Crystal record: SrPbAlTaO6 (F-43m)

This crystal was built from Sr2AlTaO6 (Fm-3m) by replacing 50% of the Sr by Pb in an ordered pattern.

How was it computed?
Structure relaxed by HSE06 in the program VASP. Relaxed separately: r2SCAN (VASP).

Computing times, on virtual CPUs of a shared AMD EPYC server
Method | k-points | One run
HSE06 (VASP) | 4×4×4 | not given
r2SCAN (VASP) | 6×6×6 | not given
MS2 (GPAW) | 6×6×6 | 5.8 min on 2 CPUs
HLE17 (VASP) | 6×6×6 | not given
DD-r2SCANH (VASP) | 4×4×4 | not given
G0W0@r2SCAN (VASP) | 4×4×4 | not given
QSGW (VASP) | 2×2×2 | not given
G0W0+BSE (VASP) | 6×6×6 | not given
One run is the wall time to compute the 10-atom cell from scratch, at fixed geometry with those k-points, plus any analysis of its bands, orbitals and charges, which differs between methods. One run of DD-r2SCANH (VASP) leaves out the run for its permittivity. Semilocal runs correct the energies, forces and stresses of HSE06 (VASP) for a coarse k-mesh, and a single run's time leaves them out. The time of a method with +BSE in its name includes its semilocal bands and screening, but not the run whose gap it borrows.

Spin-orbit coupling is left out of the properties listed below, though the crystal holds Pb. For the thermal conductivity, force constants were fitted to randomly displaced supercells, with k-meshes of their own, for the phonons' Boltzmann equation with three-phonon, four-phonon and isotope scattering. The crystal is perfect, ordered and at its 0 K volume, and conduction and scattering by electrons are left out. With r2SCAN or PBEsol, half of about 90 measured crystals came within a fifth and nine in ten within a factor of 2, not counting the softest and most anharmonic, for which no value is given. Heat that tunnels between modes is added, by Wigner's formula. Where no program gave Born charges under r2SCAN, PBEsol's were used, which in eleven tests changed a value by up to 4%. Where vibrations are sensitive to thermal motion, as here, PBEsol has typically come out a sixth too low. A random alloy can conduct several times less than an ordered one, and tens of times less if its masses differ widely.

What does the calculation predict?
Band gap (eV): HSE06 gives 4.66, r2SCAN gives 3.94
Formation energy (eV/atom): HSE06 gives −2.743, r2SCAN gives −2.942
Volume per atom (Å³): HSE06 gives 11.92, r2SCAN gives 11.97
Mean lattice thermal conductivity at 300 K (W/(m K)): r2SCAN gives 4.40

In HSE06 the gap is indirect; the valence edge is mainly O p and Pb s; the conduction edge is mainly Pb p and Ta d. QSGW tends to overestimate gaps. The self-consistent QSGW in the program VASP gives a band gap of 5.61 eV. Excitons were added by the Bethe-Salpeter equation (G0W0+BSE, in VASP), on PBEsol bands moved rigidly to the gap of G0W0@r2SCAN. In tests, such excitons' binding energies lay up to 35% above those of published calculations. The ions are held still. In a polar crystal their screening weakens the real binding, at times severalfold if it is well under 1 eV. The equation's k-mesh and limited bands can put its refractive index 5% off, or 10% near the absorption edge. Too narrow a borrowed gap puts the excitons too low by as much, and an index too high. In G0W0+BSE, the lowest direct exciton's binding energy is 0.61 eV and the mean refractive index at 589 nm is 2.43. The binding energy counts from the smallest direct gap, and that exciton is dark or weak.

What is known of its stability?
At 0 K, PBEsol in the program VASP finds a vibration that is very soft or unstable, though r2SCAN finds no imaginary vibration at the zone centre.

Where are the atoms?
The crystal is cubic (F-43m). Its primitive cell in extended XYZ format, in Å:
10
Lattice="0 3.906 3.906 3.906 0 3.906 3.906 3.906 0" pbc="T T T"
O 1.923 3.906 3.906
O 5.889 3.906 3.906
O 3.906 1.923 3.906
O 3.906 5.889 3.906
O 3.906 3.906 1.923
O 3.906 3.906 5.889
Al 0 0 0
Pb 1.953 1.953 1.953
Sr 5.859 5.859 5.859
Ta 3.906 3.906 3.906